Relaxed structures: Ti6CoS2

In Ti6CoS2, every Co atom was replaced by Mg, Ni or Ir. Each began in the structure of Ti6CoS2, and the atoms and the lattice relaxed within its symmetry.

Ti6MgS2 (P-62m), relaxed in PBEsol (GPAW):
{"group": "P-62m", "cell": {"a": 6.705, "c": 3.5}, "sites": [["Mg", "1a", 0, 0, 0], ["S", "2d", "1/3", "2/3", 0.5], ["Ti", "3f", 0, 0.4258, 0], ["Ti", "3g", 0, 0.727, 0.5]]}

Ti6NiS2 (P-62m), relaxed in PBEsol (GPAW):
{"group": "P-62m", "cell": {"a": 6.637, "c": 3.319}, "sites": [["Ni", "1a", 0, 0, 0], ["S", "2d", "1/3", "2/3", 0.5], ["Ti", "3f", 0, 0.4179, 0], ["Ti", "3g", 0, 0.7441, 0.5]]}

Ti6IrS2 (P-62m), relaxed in PBEsol (GPAW):
{"group": "P-62m", "cell": {"a": 6.764, "c": 3.349}, "sites": [["Ir", "1a", 0, 0, 0], ["S", "2d", "1/3", "2/3", 0.5], ["Ti", "3f", 0, 0.4184, 0], ["Ti", "3g", 0, 0.7313, 0.5]]}
